Crystal record: Ba2SrSiO5 (I4/mcm)

Ba2SrSiO5 was built from Ba3SiO5 (I4/mcm) by replacing 33.3% of the Ba by Sr in an ordered pattern.

Structure relaxed by r2SCAN in our DFT code. Also run on that structure: the hybrid HSE06 (our DFT code). Relaxed separately: PBEsol (our DFT code).

Computing times, on virtual CPUs of a shared AMD EPYC server
Method | k-points | One run
r2SCAN (our DFT code) | 4×4×4 | 36 s on 1 CPU
PBEsol (our DFT code) | 4×4×4 | 27 s on 1 CPU
r2SCAN+D3(BJ) (our DFT code) | 4×4×4 | 19 s on 1 CPU
HSE06 (our DFT code) | 2×2×2 | 42 s on 1 CPU
HSE03 (VASP) | 2×2×2 | not given
One run is the wall time to compute the 18-atom cell from scratch, at fixed geometry with those k-points, plus any analysis of its bands, orbitals and charges, which differs between methods.

A machine-learned potential finds that this structure, once disturbed, distorts and gains at least 35 meV per atom.

Property | r2SCAN | HSE06 | PBEsol
Band gap (eV) | 3.88 | 4.88 | 3.29
Formation energy (eV/atom) | −3.116 | n/a | −2.941
Volume per atom (Å³) | 16.08 | n/a | 15.69
Harmonic-mean electron mass (m_e) | 1.154 | n/a | 1.113
Long-wavelength refractive index | 1.86 | n/a | 1.95

In r2SCAN the gap is nearly direct; the valence edge is mainly O p; the conduction edge is mainly Ba d.

At 0 K, r2SCAN finds it unstable, with imaginary vibration at the zone centre (down to 89i cm⁻¹).

The crystal is tetragonal (I4/mcm). Its primitive cell in POSCAR format:
Ba2SrSiO5
1.0
-3.6008 3.6008 5.5799
3.6008 -3.6008 5.5799
3.6008 3.6008 -5.5799
O Si Sr Ba
10 2 2 4
Direct
0 0 0
0.5 0.5 0
0.9663 0.4663 0.7602
0.0337 0.5337 0.2398
0.4663 0.7061 0.5
0.5337 0.2939 0.5
0.7061 0.2061 0.2398
0.2939 0.7939 0.7602
0.2061 0.9663 0.5
0.7939 0.0337 0.5
0.75 0.25 0.5
0.25 0.75 0.5
0.25 0.25 0
0.75 0.75 0
0.6811 0.1811 0.8621
0.3189 0.8189 0.1379
0.1811 0.3189 0.5
0.8189 0.6811 0.5

Ba has 8 O at 2.64 to 2.92 Å; Si has 4 O at 1.64 Å.